Relaxed structures: CrRh2Sb

In CrRh2Sb, one Cr atom in 8 was replaced by Mn, Cu or Mo. All runs used one cell of 32 atoms, in which the atoms and the lattice relaxed.

CrRh2Sb (I4/mmm), spin-polarized, relaxed in r2SCAN:
{"group": "I4/mmm", "cell": {"a": 4.103, "c": 7.247}, "sites": [["Cr", "2a", 0, 0, 0], ["Rh", "4d", 0, 0.5, 0.25], ["Sb", "2b", 0, 0, 0.5]]}

CrRh2Sb (I4/mmm), spin-polarized, relaxed in PBEsol:
{"group": "I4/mmm", "cell": {"a": 4.015, "c": 7.344}, "sites": [["Cr", "2a", 0, 0, 0], ["Rh", "4d", 0, 0.5, 0.25], ["Sb", "2b", 0, 0, 0.5]]}

Mn substituting for Cr in CrRh2Sb (I4/mmm), 1 in 8, spin-polarized, relaxed in r2SCAN:
{"group": "I4/mmm", "cell": {"a": 8.219, "c": 14.461}, "sites": [["Cr", "2b", 0, 0, 0.5], ["Cr", "4c", 0, 0.5, 0], ["Cr", "8f", 0.25, 0.25, 0.25], ["Mn", "2a", 0, 0, 0], ["Rh", "16n", 0, 0.2504, 0.1242], ["Rh", "16n", 0, 0.2505, 0.3744], ["Sb", "4d", 0, 0.5, 0.25], ["Sb", "4e", 0, 0, 0.2493], ["Sb", "8h", 0.2486, 0.2486, 0.5]]}

Mn substituting for Cr in CrRh2Sb (I4/mmm), 1 in 8, spin-polarized, relaxed in PBEsol:
{"group": "I4/mmm", "cell": {"a": 8.044, "c": 14.652}, "sites": [["Cr", "2b", 0, 0, 0.5], ["Cr", "4c", 0, 0.5, 0], ["Cr", "8f", 0.25, 0.25, 0.25], ["Mn", "2a", 0, 0, 0], ["Rh", "16n", 0, 0.2503, 0.3745], ["Rh", "16n", 0, 0.2512, 0.1249], ["Sb", "4d", 0, 0.5, 0.25], ["Sb", "4e", 0, 0, 0.2492], ["Sb", "8h", 0.2491, 0.2491, 0.5]]}

Cu substituting for Cr in CrRh2Sb (I4/mmm), 1 in 8, spin-polarized, relaxed in r2SCAN:
{"group": "I4/mmm", "cell": {"a": 8.196, "c": 14.447}, "sites": [["Cr", "2b", 0, 0, 0.5], ["Cr", "4c", 0, 0.5, 0], ["Cr", "8f", 0.25, 0.25, 0.25], ["Cu", "2a", 0, 0, 0], ["Rh", "16n", 0, 0.25, 0.3761], ["Rh", "16n", 0, 0.2525, 0.1251], ["Sb", "4d", 0, 0.5, 0.25], ["Sb", "4e", 0, 0, 0.2493], ["Sb", "8h", 0.2474, 0.2474, 0]]}

Cu substituting for Cr in CrRh2Sb (I4/mmm), 1 in 8, spin-polarized, relaxed in PBEsol:
{"group": "I4/mmm", "cell": {"a": 8.039, "c": 14.608}, "sites": [["Cr", "2b", 0, 0, 0.5], ["Cr", "4c", 0, 0.5, 0], ["Cr", "8f", 0.25, 0.25, 0.25], ["Cu", "2a", 0, 0, 0], ["Rh", "16n", 0, 0.2497, 0.3758], ["Rh", "16n", 0, 0.2542, 0.1258], ["Sb", "4d", 0, 0.5, 0.25], ["Sb", "4e", 0, 0, 0.2487], ["Sb", "8h", 0.2472, 0.2472, 0]]}

Mo substituting for Cr in CrRh2Sb (I4/mmm), 1 in 8, spin-polarized, relaxed in r2SCAN:
{"group": "I4/mmm", "cell": {"a": 8.176, "c": 14.672}, "sites": [["Cr", "2b", 0, 0, 0.5], ["Cr", "4c", 0, 0.5, 0], ["Cr", "8f", 0.25, 0.25, 0.25], ["Mo", "2a", 0, 0, 0], ["Rh", "16n", 0, 0.2483, 0.127], ["Rh", "16n", 0, 0.2504, 0.3755], ["Sb", "4d", 0, 0.5, 0.25], ["Sb", "4e", 0, 0, 0.2524], ["Sb", "8h", 0.2496, 0.2496, 0.5]]}

Mo substituting for Cr in CrRh2Sb (I4/mmm), 1 in 8, spin-polarized, relaxed in PBEsol:
{"group": "I4/mmm", "cell": {"a": 8.001, "c": 14.872}, "sites": [["Cr", "2b", 0, 0, 0.5], ["Cr", "4c", 0, 0.5, 0], ["Cr", "8f", 0.25, 0.25, 0.25], ["Mo", "2a", 0, 0, 0], ["Rh", "16n", 0, 0.2486, 0.1292], ["Rh", "16n", 0, 0.2507, 0.3766], ["Sb", "4d", 0, 0.5, 0.25], ["Sb", "4e", 0, 0, 0.2538], ["Sb", "8h", 0.2482, 0.2482, 0]]}
